Relaxed structures: Sc2ZrPd

Biaxial strain was applied to Sc2ZrPd in the (001) plane. Positive strain is tensile. Indices refer to the conventional cell of the ordered crystal (P4/mmm). The atoms and the rest of the lattice relaxed, so that the only stress is the imposed one.

Sc2ZrPd (P4/mmm), relaxed in PBEsol (Quantum ESPRESSO):
{"group": "P4/mmm", "cell": {"a": 3.279, "c": 7.411}, "sites": [["Pd", "1d", 0.5, 0.5, 0.5], ["Sc", "2g", 0, 0, 0.2852], ["Zr", "1c", 0.5, 0.5, 0]]}

Sc2ZrPd (P4/mmm), -1% biaxial strain in the (001) plane, relaxed in r2SCAN (VASP):
{"group": "P4/mmm", "cell": {"a": 3.287, "c": 7.645}, "sites": [["Pd", "1d", 0.5, 0.5, 0.5], ["Sc", "2g", 0, 0, 0.2878], ["Zr", "1c", 0.5, 0.5, 0]]}

Sc2ZrPd (P4/mmm), -1% biaxial strain in the (001) plane, relaxed in PBEsol (Quantum ESPRESSO):
{"group": "P4/mmm", "cell": {"a": 3.247, "c": 7.502}, "sites": [["Pd", "1d", 0.5, 0.5, 0.5], ["Sc", "2g", 0, 0, 0.2855], ["Zr", "1c", 0.5, 0.5, 0]]}

Sc2ZrPd (P4/mmm), -0.5% biaxial strain in the (001) plane, relaxed in r2SCAN (VASP):
{"group": "P4/mmm", "cell": {"a": 3.304, "c": 7.598}, "sites": [["Pd", "1d", 0.5, 0.5, 0.5], ["Sc", "2g", 0, 0, 0.2877], ["Zr", "1c", 0.5, 0.5, 0]]}

Sc2ZrPd (P4/mmm), -0.5% biaxial strain in the (001) plane, relaxed in PBEsol (Quantum ESPRESSO):
{"group": "P4/mmm", "cell": {"a": 3.263, "c": 7.456}, "sites": [["Pd", "1d", 0.5, 0.5, 0.5], ["Sc", "2g", 0, 0, 0.2853], ["Zr", "1c", 0.5, 0.5, 0]]}

Sc2ZrPd (P4/mmm), +0.5% biaxial strain in the (001) plane, relaxed in r2SCAN (VASP):
{"group": "P4/mmm", "cell": {"a": 3.337, "c": 7.505}, "sites": [["Pd", "1d", 0.5, 0.5, 0.5], ["Sc", "2g", 0, 0, 0.2873], ["Zr", "1c", 0.5, 0.5, 0]]}

Sc2ZrPd (P4/mmm), +0.5% biaxial strain in the (001) plane, relaxed in PBEsol (Quantum ESPRESSO):
{"group": "P4/mmm", "cell": {"a": 3.296, "c": 7.366}, "sites": [["Pd", "1d", 0.5, 0.5, 0.5], ["Sc", "2g", 0, 0, 0.285], ["Zr", "1c", 0.5, 0.5, 0]]}

Sc2ZrPd (P4/mmm), +1% biaxial strain in the (001) plane, relaxed in r2SCAN (VASP):
{"group": "P4/mmm", "cell": {"a": 3.354, "c": 7.46}, "sites": [["Pd", "1d", 0.5, 0.5, 0.5], ["Sc", "2g", 0, 0, 0.287], ["Zr", "1c", 0.5, 0.5, 0]]}

Sc2ZrPd (P4/mmm), +1% biaxial strain in the (001) plane, relaxed in PBEsol (Quantum ESPRESSO):
{"group": "P4/mmm", "cell": {"a": 3.312, "c": 7.322}, "sites": [["Pd", "1d", 0.5, 0.5, 0.5], ["Sc", "2g", 0, 0, 0.2848], ["Zr", "1c", 0.5, 0.5, 0]]}

Sc2ZrPd (P4/mmm), +1% biaxial strain in the (001) plane, other dimensions held, relaxed in r2SCAN (VASP):
{"group": "P4/mmm", "cell": {"a": 3.354, "c": 7.551}, "sites": [["Pd", "1d", 0.5, 0.5, 0.5], ["Sc", "2g", 0, 0, 0.2879], ["Zr", "1c", 0.5, 0.5, 0]]}

Sc2ZrPd (P4/mmm), +1% biaxial strain in the (001) plane, other dimensions held, relaxed in PBEsol (Quantum ESPRESSO):
{"group": "P4/mmm", "cell": {"a": 3.312, "c": 7.411}, "sites": [["Pd", "1d", 0.5, 0.5, 0.5], ["Sc", "2g", 0, 0, 0.2857], ["Zr", "1c", 0.5, 0.5, 0]]}
